Hexagonal ReSnS2Te2 from first principles

This crystal was built from WSnS2Te2 (P-6m2; itself made from WS2 by substitution) by replacing W by Re.

Method
rev-vdW-DF2: plane-wave DFT (VASP), gave the structure
rSCAN: meta-GGA DFT (GPAW), at the rev-vdW-DF2 geometry

Computing times, on virtual CPUs of a shared server
Method | k-points | One run
rev-vdW-DF2 (VASP) | 11×11×3 | not given
rSCAN (GPAW) | 11×11×3 | 4.6 min on 6 CPUs
One run is the wall time to compute the 6-atom cell from scratch, at fixed geometry with those k-points, plus any analysis of its bands, orbitals and charges, which differs between methods.

A machine-learned potential finds that this structure, once disturbed, distorts and gains at least 171 meV per atom. The density of states is a broadened average over interpolated bands, and can be 20% or more from the value at the Fermi level itself. The formation energy's elemental references include the S8 molecule. The spins were started parallel, and another order may lie lower.

Properties
Property | rev-vdW-DF2 | rSCAN
Formation energy (eV/atom) | −0.059 | n/a
Spin moment per atom (μB) | 0.03 | 0.11
Volume per atom (Å³) | 23.70 | n/a
Density of states at E_F (states/eV per atom) | 0.54 | 0.38

It has no band gap in rev-vdW-DF2, and the states at the Fermi level are mainly Re d.

Structure
Hexagonal, P-6m2 (No. 187), with a = 3.636 Å, c = 12.424 Å
S 2i (2/3, 1/3, 0.3682)
Sn 1b (0, 0, 1/2)
Te 2g (0, 0, 0.1376)
Re 1e (2/3, 1/3, 0)